Monoclinic Li2MgSnS4 from first principles

Li2MgSnS4 was built from Li2ZnSnS4 (Pc) by replacing Zn by Mg.

The geometry is from r2SCAN (VASP, 520 eV cutoff) under symmetry constraints. Single-point runs followed with the hybrid HSE06@PBE (GPAW). Values from PBEsol (GPAW) follow a separate relaxation.

Computing times, on virtual CPUs of a shared Intel Xeon server
Method | k-points | One run
r2SCAN (VASP) | 5×4×3 | not given
r2SCAN (GPAW) | 5×4×3 | 4.5 min on 8 CPUs
PBEsol (GPAW) | 5×4×3 | 2.8 min on 4 CPUs
r2SCAN+rVV10 (VASP) | 5×4×3 | not given
HSE06@PBE (GPAW) | 3×2×2 | 2.3 min on 4 CPUs
One run is the wall time to compute the 16-atom cell from scratch, at fixed geometry with those k-points, plus any analysis of its bands, orbitals and charges, which differs between methods.

The formation energy's elemental references include the S8 molecule.

data_Li2MgSnS4
_symmetry_space_group_name_H-M 'Pc'
_symmetry_Int_Tables_number 7
_cell_length_a 6.443
_cell_length_b 6.872
_cell_length_c 10.292
_cell_angle_alpha 90
_cell_angle_beta 128.65
_cell_angle_gamma 90
loop_
_atom_site_label
_atom_site_fract_x
_atom_site_fract_y
_atom_site_fract_z
Li1 0.072 0.6688 0.1829
Li2 0.82 0.1597 0.9286
S1 0.6842 0.6675 0.1748
S2 0.9442 0.1761 0.4314
S3 0.19 0.3305 0.183
S4 0.4396 0.1592 0.9292
Mg1 0.5661 0.3297 0.1777
Sn1 0.3155 0.1695 0.4297

At 0 K, the machine-learned potential MACE-MPA-0 finds no imaginary vibration in a supercell of 64 atoms.

Property | Method and value
Band gap (eV) | r2SCAN gives 3.08, HSE06@PBE gives 3.61, PBEsol gives 2.48
Formation energy (eV/atom) | r2SCAN gives −1.241, PBEsol gives −1.066
Volume per atom (Å³) | r2SCAN gives 22.25, PBEsol gives 22.15
Harmonic-mean electron mass (m_e) | r2SCAN gives 0.492, PBEsol gives 0.410

In r2SCAN the gap is direct; the valence edge is mainly S p; the conduction edge is mainly S p, Sn s and S s. Local-orbital PBEsol in the program CP2K has no result, as its relaxation didn't settle in 14 steps.